Relaxed structures: Al2PAs

In Al2PAs, one As atom in 8 was replaced by S, Ge or Te. All runs used one cell of 32 atoms, in which the atoms and the lattice relaxed.

S substituting for As in Al2PAs (P-4m2), 1 in 8, relaxed in PBEsol (VASP):
{"group": "I-42m", "cell": {"a": 11.064, "c": 11.179}, "sites": [["Al", "8i", 0.1245, 0.1245, 0.6309], ["Al", "8i", 0.1262, 0.1262, 0.1294], ["Al", "16j", 0.1244, 0.3745, 0.8689], ["As", "2a", 0, 0, 0], ["As", "4c", 0, 0.5, 0], ["As", "8i", 0.2479, 0.2479, 0.4989], ["P", "16j", 0.001, 0.2487, 0.2511], ["S", "2b", 0, 0, 0.5]]}

Ge substituting for As in Al2PAs (P-4m2), 1 in 8, relaxed in PBEsol (VASP):
{"group": "I-42m", "cell": {"a": 11.145, "c": 11.188}, "sites": [["Al", "8i", 0.1237, 0.1237, 0.6306], ["Al", "8i", 0.1251, 0.1251, 0.1295], ["Al", "16j", 0.1243, 0.3743, 0.371], ["As", "2a", 0, 0, 0], ["As", "4c", 0, 0.5, 0], ["As", "8i", 0.2495, 0.2495, 0.5003], ["Ge", "2b", 0, 0, 0.5], ["P", "16j", 0.0002, 0.2508, 0.7513]]}

Te substituting for As in Al2PAs (P-4m2), 1 in 8, relaxed in PBEsol (VASP):
{"group": "I-42m", "cell": {"a": 11.163, "c": 11.239}, "sites": [["Al", "8i", 0.1249, 0.1249, 0.1293], ["Al", "8i", 0.1371, 0.1371, 0.6427], ["Al", "16j", 0.1244, 0.3753, 0.3704], ["As", "2a", 0, 0, 0], ["As", "4c", 0, 0.5, 0], ["As", "8i", 0.2486, 0.2486, 0.9983], ["P", "16j", 0.0016, 0.2519, 0.2478], ["Te", "2b", 0, 0, 0.5]]}
